Relaxed structures: Ti4C2GeSn

Films of Ti4C2GeSn with (11-20) faces were cut to different thicknesses. Each has the bulk's composition, and bare surfaces. Indices refer to the conventional cell of the ordered crystal (P-6m2). The in-plane lattice was held at the bulk's, and all atoms relaxed.

Ti4C2GeSn (P-6m2), relaxed in PBEsol:
{"group": "P-6m2", "cell": {"a": 3.1, "c": 13.234}, "sites": [["C", "2h", "1/3", "2/3", 0.2594], ["Ge", "1b", 0, 0, 0.5], ["Sn", "1e", "2/3", "1/3", 0], ["Ti", "2g", 0, 0, 0.1751], ["Ti", "2i", "2/3", "1/3", 0.3455]]}

Ti4C2GeSn (P-6m2), relaxed in r2SCAN+rVV10:
{"group": "P-6m2", "cell": {"a": 3.12, "c": 13.26}, "sites": [["C", "2h", "1/3", "2/3", 0.2596], ["Ge", "1b", 0, 0, 0.5], ["Sn", "1e", "2/3", "1/3", 0], ["Ti", "2g", 0, 0, 0.1751], ["Ti", "2i", "2/3", "1/3", 0.346]]}

The (11-20) surface of Ti4C2GeSn (P-6m2), 4.7 Å film, relaxed in r2SCAN:
24
Lattice="13.2934 0 0 0 5.4186 0 0 0 16.1002" pbc="T T F"
Sn 0 2.45 6.474
Ti 2.339 0.747 6.644
Ti 10.955 0.747 6.644
Ti 4.534 2.831 6.639
Ti 8.759 2.831 6.639
C 3.456 4.524 6.573
C 9.837 4.524 6.573
Ge 6.647 1.279 6.699
Ti 4.642 0.006 8.05
Ti 8.652 0.006 8.05
C 3.433 1.791 8.05
C 9.861 1.791 8.05
Ti 2.302 3.605 8.05
Ti 10.991 3.605 8.05
Ge 6.647 3.691 8.05
Sn 0 5.238 8.05
Ge 6.647 1.279 9.401
Ti 2.339 0.747 9.457
Ti 10.955 0.747 9.457
Ti 4.534 2.831 9.461
Ti 8.759 2.831 9.461
C 3.456 4.524 9.527
C 9.837 4.524 9.527
Sn 0 2.45 9.626

The (11-20) surface of Ti4C2GeSn (P-6m2), 4.7 Å film, relaxed in PBEsol:
24
Lattice="13.2343 0 0 0 5.3697 0 0 0 16.1002" pbc="T T F"
Sn 0 2.465 6.49
Ti 2.326 0.75 6.647
Ti 10.909 0.75 6.647
Ti 4.516 2.797 6.642
Ti 8.718 2.797 6.642
C 3.437 4.482 6.578
C 9.797 4.482 6.578
Ge 6.617 1.227 6.71
Ti 4.606 0.007 8.05
Ti 8.628 0.007 8.05
C 3.417 1.776 8.05
C 9.818 1.776 8.05
Ti 2.294 3.57 8.05
Ti 10.94 3.57 8.05
Ge 6.617 3.651 8.05
Sn 0 5.209 8.05
Ge 6.617 1.227 9.391
Ti 2.326 0.75 9.453
Ti 10.909 0.75 9.453
Ti 4.516 2.797 9.458
Ti 8.718 2.797 9.458
C 3.437 4.482 9.522
C 9.797 4.482 9.522
Sn 0 2.465 9.61

The (11-20) surface of Ti4C2GeSn (P-6m2), 4.7 Å film, relaxed in r2SCAN+rVV10:
24
Lattice="13.2603 0 0 0 5.4045 0 0 0 16.1002" pbc="T T F"
Sn 0 2.455 6.478
Ti 2.332 0.749 6.638
Ti 10.928 0.749 6.638
Ti 4.523 2.82 6.634
Ti 8.737 2.82 6.634
C 3.447 4.512 6.574
C 9.814 4.512 6.574
Ge 6.63 1.266 6.701
Ti 4.631 0.005 8.05
Ti 8.629 0.005 8.05
C 3.424 1.787 8.05
C 9.836 1.787 8.05
Ti 2.293 3.595 8.05
Ti 10.967 3.595 8.05
Ge 6.63 3.677 8.05
Sn 0 5.233 8.05
Ge 6.63 1.266 9.399
Ti 2.332 0.749 9.462
Ti 10.928 0.749 9.462
Ti 4.523 2.82 9.466
Ti 8.737 2.82 9.466
C 3.447 4.512 9.526
C 9.814 4.512 9.526
Sn 0 2.455 9.622

The (11-20) surface of Ti4C2GeSn (P-6m2), 6.2 Å film, relaxed in r2SCAN:
32
Lattice="13.2934 0 0 0 5.4186 0 0 0 17.6503" pbc="T T F"
Sn 0 2.493 6.209
Ti 2.351 0.771 6.527
Ti 10.943 0.771 6.527
Ti 4.506 2.824 6.585
Ti 8.787 2.824 6.585
C 3.424 4.51 6.61
C 9.869 4.51 6.61
Ge 6.647 1.263 6.963
Ge 6.647 3.752 7.795
Sn 0 5.3 7.766
C 3.381 1.784 7.998
C 9.912 1.784 7.998
Ti 2.26 3.59 8.038
Ti 11.033 3.59 8.038
Ti 4.561 5.405 8.088
Ti 8.732 5.405 8.088
Ti 2.26 0.88 9.612
Ti 11.033 0.88 9.612
Ti 4.561 2.695 9.562
Ti 8.732 2.695 9.562
C 3.381 4.493 9.652
C 9.912 4.493 9.652
Ge 6.647 1.043 9.855
Sn 0 2.591 9.885
Ge 6.647 3.972 10.687
C 3.424 1.801 11.041
C 9.869 1.801 11.041
Ti 4.506 0.114 11.066
Ti 8.787 0.114 11.066
Ti 2.351 3.48 11.123
Ti 10.943 3.48 11.123
Sn 0 5.202 11.441

The (11-20) surface of Ti4C2GeSn (P-6m2), 6.2 Å film, relaxed in PBEsol:
32
Lattice="13.2343 0 0 0 5.3697 0 0 0 17.6503" pbc="T T F"
Sn 0 2.515 6.319
Ti 2.319 0.755 6.569
Ti 10.915 0.755 6.569
Ti 4.497 2.797 6.609
Ti 8.738 2.797 6.609
C 3.415 4.473 6.609
C 9.82 4.473 6.609
Ge 6.617 1.217 6.967
Ge 6.617 3.722 7.818
Sn 0 5.249 7.835
C 3.375 1.766 8.003
C 9.859 1.766 8.003
Ti 2.266 3.557 8.053
Ti 10.969 3.557 8.053
Ti 4.539 5.359 8.099
Ti 8.695 5.359 8.099
Ti 2.266 0.872 9.598
Ti 10.969 0.872 9.598
Ti 4.539 2.674 9.551
Ti 8.695 2.674 9.551
C 3.375 4.451 9.647
C 9.859 4.451 9.647
Ge 6.617 1.037 9.832
Sn 0 2.564 9.815
Ge 6.617 3.902 10.683
Ti 4.497 0.112 11.041
Ti 8.738 0.112 11.041
C 3.415 1.788 11.042
C 9.82 1.788 11.042
Ti 2.319 3.44 11.081
Ti 10.915 3.44 11.081
Sn 0 5.199 11.331

The (11-20) surface of Ti4C2GeSn (P-6m2), 6.2 Å film, relaxed in r2SCAN+rVV10:
32
Lattice="13.2603 0 0 0 5.4045 0 0 0 17.6503" pbc="T T F"
Sn 0 2.503 6.231
Ti 2.342 0.771 6.526
Ti 10.919 0.771 6.526
Ti 4.497 2.812 6.581
Ti 8.764 2.812 6.581
C 3.416 4.498 6.611
C 9.845 4.498 6.611
Ge 6.63 1.25 6.954
Ge 6.63 3.734 7.801
Sn 0 5.295 7.782
C 3.374 1.779 7.999
C 9.886 1.779 7.999
Ti 2.253 3.58 8.039
Ti 11.008 3.58 8.039
Ti 4.553 5.39 8.088
Ti 8.707 5.39 8.088
Ti 2.253 0.878 9.611
Ti 11.008 0.878 9.611
Ti 4.553 2.687 9.562
Ti 8.707 2.687 9.562
C 3.374 4.481 9.651
C 9.886 4.481 9.651
Ge 6.63 1.032 9.85
Sn 0 2.593 9.868
Ge 6.63 3.953 10.696
C 3.416 1.796 11.04
C 9.845 1.796 11.04
Ti 4.497 0.11 11.07
Ti 8.764 0.11 11.07
Ti 2.342 3.473 11.124
Ti 10.919 3.473 11.124
Sn 0 5.205 11.419

The (11-20) surface of Ti4C2GeSn (P-6m2), 7.8 Å film, relaxed in r2SCAN:
40
Lattice="13.2934 0 0 0 5.4186 0 0 0 19.2004" pbc="T T F"
Sn 0 2.513 6.251
Ti 2.372 0.779 6.557
Ti 10.921 0.779 6.557
Ge 6.647 1.226 6.646
Ti 4.556 2.811 6.605
Ti 8.737 2.811 6.605
C 3.458 4.522 6.597
C 9.835 4.522 6.597
Sn 0 5.336 7.817
Ge 6.647 3.634 7.944
Ti 4.624 0.003 8.027
Ti 8.67 0.003 8.027
C 3.428 1.799 8.018
C 9.866 1.799 8.018
Ti 2.298 3.609 8.01
Ti 10.995 3.609 8.01
Ti 2.321 0.878 9.6
Ti 10.973 0.878 9.6
Ge 6.647 0.976 9.6
Sn 0 2.635 9.6
Ti 4.563 2.721 9.6
Ti 8.731 2.721 9.6
C 3.437 4.512 9.6
C 9.856 4.512 9.6
Ti 4.624 0.003 11.173
Ti 8.67 0.003 11.173
C 3.428 1.799 11.182
C 9.866 1.799 11.182
Ti 2.298 3.609 11.191
Ti 10.995 3.609 11.191
Ge 6.647 3.634 11.256
Sn 0 5.336 11.384
Ti 2.372 0.779 12.643
Ti 10.921 0.779 12.643
Ge 6.647 1.226 12.555
Ti 4.556 2.811 12.596
Ti 8.737 2.811 12.596
C 3.458 4.522 12.604
C 9.835 4.522 12.604
Sn 0 2.513 12.95

The (11-20) surface of Ti4C2GeSn (P-6m2), 7.8 Å film, relaxed in PBEsol:
40
Lattice="13.2343 0 0 0 5.3697 0 0 0 19.2004" pbc="T T F"
Sn 0 2.521 6.298
Ti 2.351 0.778 6.586
Ti 10.883 0.778 6.586
Ti 4.543 2.782 6.638
Ti 8.691 2.782 6.638
C 3.438 4.479 6.613
C 9.796 4.479 6.613
Ge 6.617 1.179 6.689
Sn 0 5.292 7.847
Ti 4.587 0.003 8.048
Ti 8.647 0.003 8.048
C 3.409 1.782 8.032
C 9.826 1.782 8.032
Ti 2.285 3.573 8.024
Ge 6.617 3.61 7.982
Ti 10.949 3.573 8.024
Ti 2.3 0.87 9.6
Ti 10.935 0.87 9.6
Ge 6.617 0.959 9.6
Sn 0 2.621 9.6
Ti 4.539 2.696 9.6
Ti 8.696 2.696 9.6
C 3.412 4.469 9.6
C 9.822 4.469 9.6
Ti 4.587 0.003 11.152
Ti 8.647 0.003 11.152
C 3.409 1.782 11.168
C 9.826 1.782 11.168
Ti 2.285 3.573 11.176
Ge 6.617 3.61 11.219
Ti 10.949 3.573 11.176
Sn 0 5.292 11.354
Ge 6.617 1.179 12.511
Ti 2.351 0.778 12.614
Ti 10.883 0.778 12.614
Ti 4.543 2.782 12.562
Ti 8.691 2.782 12.562
C 3.438 4.479 12.588
C 9.796 4.479 12.588
Sn 0 2.521 12.903

The (11-20) surface of Ti4C2GeSn (P-6m2), 7.8 Å film, relaxed in r2SCAN+rVV10:
40
Lattice="13.2603 0 0 0 5.4045 0 0 0 19.2004" pbc="T T F"
Sn 0 2.52 6.266
Ti 2.363 0.78 6.556
Ti 10.897 0.78 6.556
Ti 4.545 2.8 6.604
Ti 8.715 2.8 6.604
C 3.448 4.509 6.599
C 9.812 4.509 6.599
Ge 6.63 1.213 6.653
Sn 0 5.33 7.829
Ti 4.613 0.001 8.03
Ti 8.647 0.001 8.03
C 3.418 1.794 8.02
C 9.842 1.794 8.02
Ti 2.289 3.599 8.013
Ge 6.63 3.619 7.951
Ti 10.971 3.599 8.013
Ti 2.31 0.875 9.6
Ti 10.95 0.875 9.6
Ge 6.63 0.974 9.6
Sn 0 2.635 9.6
Ti 4.553 2.713 9.6
Ti 8.707 2.713 9.6
C 3.428 4.5 9.6
C 9.833 4.5 9.6
Ti 4.613 0.001 11.17
Ti 8.647 0.001 11.17
C 3.418 1.794 11.18
C 9.842 1.794 11.18
Ti 2.289 3.599 11.187
Ge 6.63 3.619 11.25
Ti 10.971 3.599 11.187
Sn 0 5.33 11.372
Ge 6.63 1.213 12.548
Ti 2.363 0.78 12.644
Ti 10.897 0.78 12.644
Ti 4.545 2.8 12.597
Ti 8.715 2.8 12.597
C 3.448 4.509 12.601
C 9.812 4.509 12.601
Sn 0 2.52 12.935
